Relaxed structures: MnGa

The outermost plane of Ga on both faces of a (101) film of MnGa was replaced by Al, Sn or Hg. The film has 8 atoms in its cell. They relaxed, at the in-plane lattice that an earlier step gave it.

A (101) film of MnGa, about 9 Å thick ({111} on the underlying cubic axes), spin-polarized, relaxed in PBE (GPAW):
8
Lattice="4.5544 0 0 0 2.7161 0 0 0 19.5415" pbc="T T F"
Ga 2.903 0 6.289
Mn 0.601 1.358 6.522
Ga 1.337 0 8.652
Mn 3.595 1.358 8.712
Mn 1.967 1.358 10.83
Ga 4.226 0 10.89
Mn 0.407 1.358 13.019
Ga 2.66 0 13.252

A (101) film of MnGa, about 9 Å thick ({111} on the underlying cubic axes), with Al for the outermost Ga, spin-polarized, relaxed in PBE (GPAW):
8
Lattice="4.5544 0 0 0 2.7161 0 0 0 19.9634" pbc="T T F"
Al 2.947 0 6.577
Mn 0.653 1.358 6.766
Ga 1.338 0 8.89
Mn 3.583 1.358 8.891
Ga 4.224 0 11.074
Mn 1.979 1.358 11.072
Mn 0.355 1.358 13.197
Al 2.615 0 13.386

A (101) film of MnGa, about 9 Å thick ({111} on the underlying cubic axes), with Sn for the outermost Ga, spin-polarized, relaxed in PBE (GPAW):
8
Lattice="4.5544 0 0 0 2.7161 0 0 0 19.9634" pbc="T T F"
Sn 3.044 0 6.195
Mn 0.75 1.358 6.824
Mn 3.56 1.358 8.84
Ga 1.33 0 8.926
Ga 4.232 0 11.037
Mn 2.002 1.358 11.124
Mn 0.258 1.358 13.14
Sn 2.518 0 13.769

A (101) film of MnGa, about 9 Å thick ({111} on the underlying cubic axes), with Hg for the outermost Ga, spin-polarized, relaxed in PBE (GPAW):
8
Lattice="4.5544 0 0 0 2.7161 0 0 0 19.9634" pbc="T T F"
Hg 2.936 0 5.944
Mn 0.655 1.358 6.74
Ga 1.335 0 8.864
Mn 3.583 1.358 8.915
Mn 1.98 1.358 11.049
Ga 4.228 0 11.1
Mn 0.353 1.358 13.223
Hg 2.626 0 14.02
